Relaxed structures: GdPdSb

Films of GdPdSb with (10-10) faces were cut to different thicknesses. Each has the bulk's composition, and bare surfaces. The in-plane lattice was held at the bulk's, and all atoms relaxed.

GdPdSb (P63mc), spin-polarized, relaxed in PBEsol:
{"group": "P6_3mc", "cell": {"a": 4.558, "c": 7.357}, "sites": [["Gd", "2a", 0, 0, 0.4989], ["Pd", "2b", "1/3", "2/3", 0.176], ["Sb", "2b", "1/3", "2/3", 0.7736]]}

GdPdSb (P63mc), spin-polarized, relaxed in r2SCAN:
{"group": "P6_3mc", "cell": {"a": 4.596, "c": 7.51}, "sites": [["Gd", "2a", 0, 0, 0.0012], ["Pd", "2b", "1/3", "2/3", 0.1728], ["Sb", "2b", "1/3", "2/3", 0.7745]]}

The (10-10) surface of GdPdSb (P63mc), 3.9 Å film, spin-polarized, relaxed in PBEsol:
6
Lattice="4.5585 0 0 0 7.3568 0 0 0 15.6317" pbc="T T F"
Sb 0 4.548 5.952
Gd 2.279 0.635 7.497
Pd 0 2.552 7.67
Pd 0 6.23 7.962
Gd 2.279 4.314 8.135
Sb 0 0.87 9.68

The (10-10) surface of GdPdSb (P63mc), 3.9 Å film, spin-polarized, relaxed in r2SCAN:
6
Lattice="4.5961 0 0 0 7.5091 0 0 0 15.6317" pbc="T T F"
Sb 0 4.631 5.96
Gd 2.298 0.656 7.522
Pd 0 2.61 7.683
Pd 0 6.364 7.949
Gd 2.298 4.41 8.11
Sb 0 0.876 9.672

The (10-10) surface of GdPdSb (P63mc), 7.9 Å film, spin-polarized, relaxed in PBEsol:
12
Lattice="4.5585 0 0 0 7.3568 0 0 0 19.5793" pbc="T T F"
Sb 0 5.401 6.468
Pd 0 2.663 6.687
Gd 2.279 7.226 7.705
Gd 2.279 3.745 7.865
Sb 0 1.525 9.055
Pd 0 5.946 9.185
Pd 2.279 2.267 10.395
Sb 2.279 5.203 10.524
Gd 0 0.067 11.714
Gd 0 3.548 11.875
Pd 2.279 6.342 12.892
Sb 2.279 1.723 13.112

The (10-10) surface of GdPdSb (P63mc), 7.9 Å film, spin-polarized, relaxed in r2SCAN:
12
Lattice="4.5961 0 0 0 7.5091 0 0 0 19.5793" pbc="T T F"
Sb 0 5.513 6.45
Pd 0 2.775 6.659
Gd 2.298 7.321 7.729
Gd 2.298 3.827 7.87
Sb 0 1.555 9.005
Pd 0 6.063 9.2
Pd 2.298 2.309 10.379
Sb 2.298 5.31 10.575
Gd 0 0.072 11.709
Gd 0 3.566 11.851
Pd 2.298 6.53 12.92
Sb 2.298 1.759 13.129

The (10-10) surface of GdPdSb (P63mc), 11.8 Å film, spin-polarized, relaxed in PBEsol:
18
Lattice="4.5585 0 0 0 7.3568 0 0 0 23.5269" pbc="T T F"
Sb 0 5.404 6.462
Pd 0 2.662 6.734
Gd 2.279 7.266 7.651
Gd 2.279 3.771 7.892
Sb 0 1.513 9.105
Pd 0 6.041 9.167
Pd 2.279 2.258 10.411
Sb 2.279 5.36 10.478
Gd 0 3.646 11.695
Gd 0 7.324 11.832
Sb 2.279 1.682 13.049
Pd 2.279 5.936 13.115
Pd 0 2.363 14.36
Sb 0 5.192 14.422
Gd 2.279 0.092 15.635
Gd 2.279 3.588 15.876
Pd 0 6.34 16.793
Sb 0 1.726 17.065

The (10-10) surface of GdPdSb (P63mc), 11.8 Å film, spin-polarized, relaxed in r2SCAN:
18
Lattice="4.5961 0 0 0 7.5091 0 0 0 23.5269" pbc="T T F"
Sb 0 5.51 6.426
Pd 0 2.745 6.696
Gd 2.298 7.371 7.641
Gd 2.298 3.843 7.864
Sb 0 1.549 9.062
Pd 0 6.194 9.162
Pd 2.298 2.334 10.399
Sb 2.298 5.455 10.478
Gd 0 3.704 11.702
Gd 0 7.459 11.825
Sb 2.298 1.7 13.049
Pd 2.298 6.089 13.128
Pd 0 2.44 14.365
Sb 0 5.304 14.465
Gd 2.298 0.089 15.663
Gd 2.298 3.616 15.886
Pd 0 6.499 16.83
Sb 0 1.756 17.101

The (10-10) surface of GdPdSb (P63mc), 15.8 Å film, spin-polarized, relaxed in PBEsol:
24
Lattice="4.5585 0 0 0 7.3568 0 0 0 27.4745" pbc="T T F"
Sb 0 5.408 6.461
Pd 0 2.675 6.735
Gd 2.279 7.271 7.646
Gd 2.279 3.776 7.907
Sb 0 1.528 9.101
Pd 0 6.042 9.164
Pd 2.279 2.256 10.442
Sb 2.279 5.366 10.488
Gd 0 3.65 11.712
Gd 0 7.345 11.791
Sb 2.279 1.635 13.088
Pd 2.279 6.06 13.115
Pd 0 2.382 14.36
Sb 0 5.313 14.386
Gd 2.279 3.667 15.684
Gd 2.279 7.329 15.763
Sb 0 1.687 16.987
Pd 0 5.935 17.032
Pd 2.279 2.364 18.311
Sb 2.279 5.206 18.374
Gd 0 0.098 19.568
Gd 0 3.593 19.829
Pd 2.279 6.353 20.74
Sb 2.279 1.729 21.013

The (10-10) surface of GdPdSb (P63mc), 15.8 Å film, spin-polarized, relaxed in r2SCAN:
24
Lattice="4.5961 0 0 0 7.5091 0 0 0 27.4745" pbc="T T F"
Sb 0 5.506 6.412
Pd 0 2.755 6.685
Gd 2.298 7.374 7.602
Gd 2.298 3.846 7.882
Sb 0 1.555 9.037
Pd 0 6.191 9.138
Pd 2.298 2.297 10.421
Sb 2.298 5.482 10.477
Gd 0 3.707 11.677
Gd 0 7.494 11.769
Sb 2.298 1.664 13.091
Pd 2.298 6.24 13.124
Pd 0 2.485 14.351
Sb 0 5.418 14.383
Gd 2.298 3.74 15.705
Gd 2.298 7.462 15.798
Sb 0 1.727 16.997
Pd 0 6.051 17.053
Pd 2.298 2.437 18.337
Sb 2.298 5.31 18.437
Gd 0 0.091 19.592
Gd 0 3.62 19.872
Pd 2.298 6.509 20.79
Sb 2.298 1.751 21.063
